LaAlB2O6 (R-3)

The starting structure is a calculated one from the Alexandria database (agm004973025).

How was it computed?
Structure relaxed by HSE06 in our DFT code. Relaxed separately: the machine-learned potential SevenNet-0+D3(BJ), r2SCAN+D4 (our DFT code) and PBEsol (our DFT code).

Computing times, on virtual CPUs of a shared AMD EPYC server
Method | k-points | One run
HSE06 (our DFT code) | 6×6×6 | 43 s on 2 CPUs
HSE06 (VASP) | 3×3×3 | not given
PBEsol (our DFT code) | 6×6×6 | 17 s on 1 CPU
r2SCAN (our DFT code) | 6×6×6 | 27 s on 1 CPU
r2SCAN+D4 (our DFT code) | 6×6×6 | 12 s on 1 CPU
TASK (VASP) | 6×6×6 | not given
DSH (our DFT code) | 4×4×4 | 54 s on 1 CPU
SevenNet-0+D3(BJ) | n/a | under 1 s on 1 CPU
One run is the wall time to compute the 10-atom cell from scratch, at fixed geometry with those k-points, plus any analysis of its bands, orbitals and charges, which differs between methods. One run of DSH (our DFT code) leaves out the run for its permittivity. Semilocal runs correct the energies, forces and stresses of HSE06 (VASP) for a coarse k-mesh, and a single run's time leaves them out.

Where are the atoms?
{"space_group": "R-3 (No. 148, hexagonal axes)", "abc_angstrom": [4.792, 4.792, 15.883], "angles": [90, 90, 120], "sites": [["B", "6c", 0, 0, 0.2339], ["O", "18f", 0.0638, 0.3122, 0.2379], ["Al", "3b", 0, 0, 0.5], ["La", "3a", 0, 0, 0]]}

La has 6 O at 2.47 Å; Al has 6 O at 1.91 Å; B has 3 O at 1.37 Å.

What does the calculation predict?
Property | HSE06 | SevenNet-0+D3(BJ) | r2SCAN+D4 | PBEsol
Formation energy (eV/atom) | −3.029 | −3.019 | −3.187 | −2.963
Mean static permittivity | n/a | n/a | 14.9 | 15.9
Bulk modulus (GPa) | n/a | 146 | n/a | 160
Long-wavelength refractive index | n/a | n/a | 1.81 | 1.88
Shear modulus (GPa) | n/a | 61 | n/a | 58

What is known of its stability?
At 0 K, PBEsol finds no imaginary vibration at the zone centre.